Relaxed structures: SrAg4In8

One point defect at a time was put into SrAg4In8: In-on-Ag antisite; In interstitial; H interstitial. The perfect cell has 26 atoms. Its lattice was held, and the atoms relaxed.

SrAg4In8 (C2/m), relaxed in r2SCAN:
{"group": "C2/m", "cell": {"a": 11.675, "b": 10.051, "c": 5.94, "beta": 120.58}, "sites": [["Ag", "4e", 0.25, 0.25, 0], ["Ag", "4f", 0.25, 0.25, 0.5], ["In", "4g", 0, 0.3472, 0], ["In", "4h", 0, 0.2179, 0.5], ["In", "4i", 0.1529, 0.5, 0.6533], ["In", "4i", 0.2177, 0, 0.7173], ["Sr", "2a", 0, 0, 0]]}

SrAg4In8 (C2/m), relaxed in PBEsol:
{"group": "C2/m", "cell": {"a": 11.562, "b": 9.971, "c": 5.854, "beta": 120.42}, "sites": [["Ag", "4e", 0.25, 0.25, 0], ["Ag", "4f", 0.25, 0.25, 0.5], ["In", "4g", 0, 0.347, 0], ["In", "4h", 0, 0.2166, 0.5], ["In", "4i", 0.1531, 0.5, 0.6526], ["In", "4i", 0.2164, 0, 0.7169], ["Sr", "2a", 0, 0, 0]]}

A neutral In-on-Ag antisite in SrAg4In8 (C2/m), 26-atom cell, relaxed in r2SCAN:
26
Lattice="5.0255 -5.0255 -2.97 -5.0255 -5.0255 2.97 -5.0255 -5.0255 -8.9101" pbc="T T T"
In -2.25 -9.992 -9.004
Sr -4.996 -15.037 -8.893
In -0.043 -7.934 -8.849
Ag 2.479 -7.566 -7.364
Ag -2.513 -7.538 -7.425
In -6.532 -10.111 -6.011
In -4.983 -7.142 -6.001
In -3.519 -9.991 -5.869
In 0.01 -6.596 -5.923
In -2.776 -5.085 -5.847
In -7.538 -7.538 -4.455
Ag -2.492 -7.594 -4.439
In -2.12 -10.069 -2.953
In 0.004 -7.847 -2.969
Sr -5.055 -5.065 -2.987
In 1.541 -5.019 -3.02
In -4.952 -8.56 -2.917
In -1.541 -5.032 -2.92
Ag -2.513 -7.538 -1.485
Ag -2.513 -2.513 -1.485
In -0.074 -6.516 -0.053
In -5.03 -7.229 -0.001
In -2.906 -5.008 -0.017
In -0.01 -3.455 -0.017
Ag -2.479 -2.485 1.424
Ag -2.534 -7.482 1.469

A neutral In-on-Ag antisite in SrAg4In8 (C2/m), 26-atom cell, relaxed in PBEsol:
26
Lattice="4.9853 -4.9853 -2.9268 -4.9853 -4.9853 2.9268 -4.9853 -4.9853 -8.7805" pbc="T T T"
In -2.228 -9.913 -8.871
Sr -4.959 -14.919 -8.764
In -0.042 -7.885 -8.723
Ag -2.493 -7.478 -7.317
Ag 2.468 -7.499 -7.269
In -6.48 -10.033 -5.916
In -4.943 -7.071 -5.911
In -3.49 -9.908 -5.791
In 0.017 -6.547 -5.841
In -2.758 -5.043 -5.763
In -7.478 -7.478 -4.39
Ag -2.464 -7.531 -4.378
In 1.53 -4.98 -2.975
In -2.087 -9.987 -2.913
In -4.904 -8.494 -2.887
In 0.005 -7.789 -2.921
Sr -5.012 -5.022 -2.943
In -1.53 -4.991 -2.878
Ag -2.493 -7.478 -1.463
Ag -2.493 -2.493 -1.463
In -4.991 -7.167 -0.006
In -0.081 -6.462 -0.04
In -2.898 -4.969 -0.014
In -0.017 -3.424 -0.013
Ag -2.468 -2.472 1.416
Ag -2.521 -7.425 1.451

A neutral In interstitial in SrAg4In8 (C2/m), 26-atom cell, relaxed in r2SCAN:
27
Lattice="5.0255 -5.0255 -2.97 -5.0255 -5.0255 2.97 -5.0255 -5.0255 -8.9101" pbc="T T T"
Ag -2.631 -7.581 -10.233
In -0.093 -8.081 -8.983
In -2.313 -10.14 -8.809
In -4.984 -8.571 -8.819
Ag -2.424 -7.663 -7.26
In 2.279 -7.641 -7.212
Ag -1.749 -11.776 -6.613
In -2.909 -5.089 -5.986
In -6.435 -10.307 -5.887
In -5.043 -7.198 -5.842
In -3.509 -9.866 -5.657
Sr 0.209 -9.821 -5.67
In -0.129 -6.433 -5.71
Ag -8.196 -8.319 -5.218
Ag 2.501 -7.508 -4.416
Ag -2.505 -7.418 -4.285
Sr 4.82 -5.224 -2.993
In -2.102 -9.942 -2.868
In 1.495 -4.971 -2.924
In 0.063 -7.838 -2.782
In -4.866 -8.504 -2.748
In -1.478 -5.089 -2.748
Ag -2.503 -7.499 -1.322
In -5.002 -7.169 0.116
In -0.149 -6.551 0.078
In -2.834 -4.988 0.222
Ag -2.281 -2.349 1.312

A neutral In interstitial in SrAg4In8 (C2/m), 26-atom cell, relaxed in PBEsol:
27
Lattice="4.9853 -4.9853 -2.9268 -4.9853 -4.9853 2.9268 -4.9853 -4.9853 -8.7805" pbc="T T T"
Ag -2.601 -7.522 -10.092
In -0.097 -8.012 -8.83
In -2.294 -10.06 -8.674
In -4.948 -8.495 -8.696
Ag -2.434 -7.585 -7.17
In 2.265 -7.592 -7.094
Ag -1.724 -11.684 -6.496
In -2.878 -5.042 -5.888
In -6.4 -10.201 -5.808
In -5.002 -7.125 -5.749
In -3.494 -9.793 -5.594
Sr 0.218 -9.74 -5.596
In -0.126 -6.396 -5.648
Ag -8.155 -8.239 -5.122
Ag 2.488 -7.444 -4.343
Ag -2.472 -7.374 -4.236
Sr 4.779 -5.185 -2.938
In 1.493 -4.934 -2.876
In -2.063 -9.871 -2.835
In -4.814 -8.453 -2.725
In 0.067 -7.777 -2.738
In -1.461 -5.053 -2.715
Ag -2.477 -7.447 -1.31
In -4.96 -7.108 0.102
In -0.158 -6.484 0.085
In -2.833 -4.948 0.212
Ag -2.264 -2.341 1.308

A neutral H interstitial in SrAg4In8 (C2/m), 26-atom cell, relaxed in r2SCAN:
27
Lattice="5.0255 -5.0255 -2.97 -5.0255 -5.0255 2.97 -5.0255 -5.0255 -8.9101" pbc="T T T"
In -4.971 -11.602 -8.879
In -2.16 -10.051 -8.942
In -4.971 -8.5 -8.879
In -0.014 -7.864 -8.919
Ag -2.519 -12.567 -7.433
Ag -2.519 -7.535 -7.433
Ag 2.486 -7.543 -7.417
In -3.487 -10.051 -5.971
In -0.057 -6.572 -5.959
In -6.552 -10.051 -5.909
Sr -0.009 -10.051 -5.913
In -5.04 -7.213 -5.949
In -2.882 -5.026 -5.929
Ag -2.54 -7.534 -4.447
H -0.053 -10.051 -3.422
In -2.322 -10.051 -2.997
In -5.082 -8.505 -2.989
In 0.021 -7.806 -3.037
In -1.545 -5.026 -2.992
In 1.552 -5.026 -2.933
Ag -2.427 -7.595 -1.481
Ag -2.427 -2.456 -1.481
In -5.005 -7.271 -0.067
In -2.683 -5.026 -0.064
Ag -2.556 -7.482 1.475
Ag -2.556 -2.569 1.475
Sr -5.012 -5.026 2.954

A neutral H interstitial in SrAg4In8 (C2/m), 26-atom cell, relaxed in PBEsol:
27
Lattice="4.9853 -4.9853 -2.9268 -4.9853 -4.9853 2.9268 -4.9853 -4.9853 -8.7805" pbc="T T T"
In -4.938 -11.509 -8.763
In -2.128 -9.971 -8.809
In -4.938 -8.433 -8.763
In -0.009 -7.815 -8.791
Ag -2.499 -12.467 -7.331
Ag -2.499 -7.474 -7.331
In -3.46 -9.971 -5.893
In -4.994 -7.141 -5.865
In -0.049 -6.521 -5.881
In -6.505 -9.971 -5.831
Sr -0.011 -9.971 -5.803
In -2.87 -4.985 -5.849
Ag -2.507 -12.459 -4.397
Ag -2.507 -7.483 -4.397
H -0.02 -9.971 -3.268
In -5.034 -8.435 -2.955
In 0.012 -7.733 -2.971
In -1.543 -4.985 -2.957
In -2.286 -9.971 -2.95
In 1.546 -4.985 -2.905
Ag -2.445 -7.511 -1.471
Ag -2.445 -2.46 -1.471
In -4.973 -7.223 -0.044
In -2.69 -4.985 -0.047
Ag -2.514 -7.441 1.448
Ag -2.514 -2.53 1.448
Sr -4.973 -4.985 2.889
